CdZn4Se3Te2 (Cm)

CdZn4Se3Te2 was derived from CdHg4Se3Te2 (Cm; itself made from HgSe by substitution) by replacing Hg by Zn.

Structure relaxed by r2SCAN in our DFT code. Also run on that structure: the hybrid HSE06 (VASP). Relaxed separately: PBEsol (our DFT code) and the machine-learned potential MACE-MPA-0.

Computing times, on virtual CPUs of a shared AMD EPYC server
Method | k-points | One run
r2SCAN (our DFT code) | 6×6×6 | 2.7 min on 2 CPUs
PBEsol (our DFT code) | 6×6×6 | 2.7 min on 1 CPU
r2SCAN+rVV10 (our DFT code) | 6×6×6 | 95 s on 2 CPUs
HSE06 (VASP) | 3×3×3 | not given
HISS (our DFT code) | 4×4×4 | 94 s on 4 CPUs
MACE-MPA-0 | n/a | under 1 s on 1 CPU
One run is the wall time to compute the 10-atom cell from scratch, at fixed geometry with those k-points, plus any analysis of its bands, orbitals and charges, which differs between methods. Semilocal runs correct the energies, forces and stresses of HISS (our DFT code) for a coarse k-mesh, and a single run's time leaves them out.

Spin-orbit coupling is left out of the properties listed below, though the crystal holds Te.

Property | r2SCAN | HSE06 | PBEsol | MACE-MPA-0
Band gap (eV) | 1.25 | 1.71 | 0.70 | n/a
Formation energy (eV/atom) | −0.695 | n/a | −0.524 | −0.592
Volume per atom (Å³) | 26.07 | n/a | 25.51 | 27.24
Bulk modulus (GPa) | 55 | n/a | 55 | 47
Harmonic-mean electron mass (m_e) | 0.111 | n/a | n/a | n/a
Shear modulus (GPa) | 24 | n/a | 23 | 20
Debye temperature from elasticity (K) | 235 | n/a | 231 | 215
Highest TO phonon at Γ (cm⁻¹) | n/a | n/a | 212 | 198

In r2SCAN the gap is direct; the valence edge is mainly Te p. The force field Stillinger-Weber disagrees on the highest TO phonon at Γ, giving 321 cm⁻¹.

At 0 K, PBEsol finds no imaginary vibration at the zone centre.

The crystal is monoclinic (Cm). Its primitive cell in POSCAR format:
CdZn4Se3Te2
1.0
0 -4.1867 0
-6.934 2.0933 0.0265
-1.8572 2.0933 -8.9719
Se Cd Te Zn
3 1 2 4
Direct
0.2014 0.8475 0.5554
0.4087 0.4583 0.3592
0.9884 0.2578 0.7189
0.9998 0.0181 0.9815
0.6149 0.0552 0.1746
0.7865 0.6267 0.9462
0.6049 0.7877 0.422
0.1852 0.5874 0.783
0.8178 0.4145 0.221
0.3924 0.1966 0.5882

Cd has 1 Se at 2.64 and 3 Te at 2.79 to 2.80 Å.